Crystal record: ZrMo2CN2 (I4mm)

This crystal was derived from ZrNb2CN2 (I4mm; itself made from NbN by substitution) by replacing Nb by Mo.

Method
r2SCAN: meta-GGA DFT (our DFT code), gave the structure
PBEsol: plane-wave DFT (our DFT code), relaxed for itself

Computing times, on virtual CPUs of a shared AMD EPYC server
Method | k-points | One run
r2SCAN (our DFT code) | 11×11×11 | 65 s on 1 CPU
PBEsol (our DFT code) | 11×11×11 | 46 s on 1 CPU
rMS-RPBEl (VASP) | 11×11×11 | not given
r2SCAN+SOC (our DFT code) | 11×11×11 | 2.3 min on 1 CPU
HSE06 (our DFT code) | 9×9×9 | 58 s on 4 CPUs
RPA@r2SCAN (VASP) | n/a | not given
One run is the wall time to compute the 6-atom cell from scratch, at fixed geometry with those k-points, plus any analysis of its bands, orbitals and charges, which differs between methods. The RPA's time for a cell covers about twenty starts of its program, on the primitive cell and several k-meshes, which count as one run.

A machine-learned potential finds that this structure, once disturbed, distorts and gains at least 66 meV per atom. The formation energy's elemental references include diamond-cubic C. The plasma energy is the unscreened one, from the bands' slopes on the Fermi surface, which was sampled on a fine grid of its own, and not on the k-mesh. It is not the plasmon's energy, which is shifted by transitions between bands. Among metals that have been measured, Drude fits to optical data mostly come within 10% of such values for simple and noble metals. They are up to about 40% lower for transition metals and their compounds, and lower still for strongly correlated ones. The mean over directions is a root mean square, and can be far from the value in any one direction: here the values in the basal plane and along c differ by a factor of up to 6.1. In so anisotropic a metal, the value for the direction that conducts least is rough, and can be off twofold or more. The product ρλ of resistivity and mean free path follows from the Fermi surface alone, which was sampled on a fine grid of its own, and not on the k-mesh. It assumes one mean free path λ for all electrons, and gives neither ρ nor λ by itself. The smaller it is, the less resistivity a thin film's or wire's surfaces add. As a guide to real films it is rough: among metals that have been measured, fits to resistivity against thickness match it for some, and are larger for most, at times tenfold. The mean over directions is a harmonic one, and can be far from the value in any one direction: here the values in the basal plane and along c differ more than tenfold.

Structure
The crystal is tetragonal, I4mm (No. 107), with a = 3.107 Å, c = 13.838 Å. Its sites are C 2a (0, 0, 0.3339); N 2a (0, 0, 0.9909), 2a (0, 0, 0.6594); Zr 2a (0, 0, 0.4972); Mo 2a (0, 0, 0.1912), 2a (0, 0, 0.8274).

Properties
Formation energy (eV/atom): r2SCAN gives −0.667, PBEsol gives −0.681
Volume per atom (Å³): r2SCAN gives 11.13, PBEsol gives 10.76
Drude plasma energy (mean over directions), in eV: r2SCAN gives 5.57, PBEsol gives 6.08
Resistivity times mean free path, ρλ (mean over directions), in 10⁻¹⁶ Ω m²: r2SCAN gives 9.22, PBEsol gives 7.91

It has no band gap in r2SCAN, and the states at the Fermi level are mainly Mo d. It has none in HSE06 either.

Stability
At 0 K, PBEsol finds it unstable, with imaginary vibration at the zone centre (down to 152i cm⁻¹). The RPA's numerical error is about 5 meV per atom in a crystal with a clear gap and 15 in one without, or at times three times that, so it doesn't resolve smaller differences. In RPA@r2SCAN (VASP), at the r2SCAN geometry, this crystal's formation energy from the elements is −0.591 eV/atom.